Relaxed structures: In6GaP2Sb5

In In6GaP2Sb5, every Ga atom was replaced by B or Al. Each began in the structure of In6GaP2Sb5, and the atoms and the lattice relaxed within its symmetry.

In6BP2Sb5 (R3m), unstable to distortion according to a learned potential, relaxed in PBEsol (VASP):
{"group": "R3m", "cell": {"a": 4.389, "c": 75.435}, "sites": [["B", "3a", 0, 0, 0.4262], ["In", "3a", 0, 0, 0.006], ["In", "3a", 0, 0, 0.1324], ["In", "3a", 0, 0, 0.2877], ["In", "3a", 0, 0, 0.5694], ["In", "3a", 0, 0, 0.7246], ["In", "3a", 0, 0, 0.851], ["P", "3a", 0, 0, 0.0991], ["P", "3a", 0, 0, 0.4006], ["Sb", "3a", 0, 0, 0.2506], ["Sb", "3a", 0, 0, 0.5324], ["Sb", "3a", 0, 0, 0.687], ["Sb", "3a", 0, 0, 0.8141], ["Sb", "3a", 0, 0, 0.9688]]}

In6AlP2Sb5 (R3m), relaxed in PBEsol (VASP):
{"group": "R3m", "cell": {"a": 4.439, "c": 76.395}, "sites": [["Al", "3a", 0, 0, 0.5719], ["In", "3a", 0, 0, 0.1473], ["In", "3a", 0, 0, 0.2785], ["In", "3a", 0, 0, 0.4301], ["In", "3a", 0, 0, 0.7129], ["In", "3a", 0, 0, 0.8645], ["In", "3a", 0, 0, 0.9958], ["P", "3a", 0, 0, 0.6028], ["P", "3a", 0, 0, 0.8979], ["Sb", "3a", 0, 0, 0.0325], ["Sb", "3a", 0, 0, 0.1839], ["Sb", "3a", 0, 0, 0.3155], ["Sb", "3a", 0, 0, 0.4668], ["Sb", "3a", 0, 0, 0.7497]]}
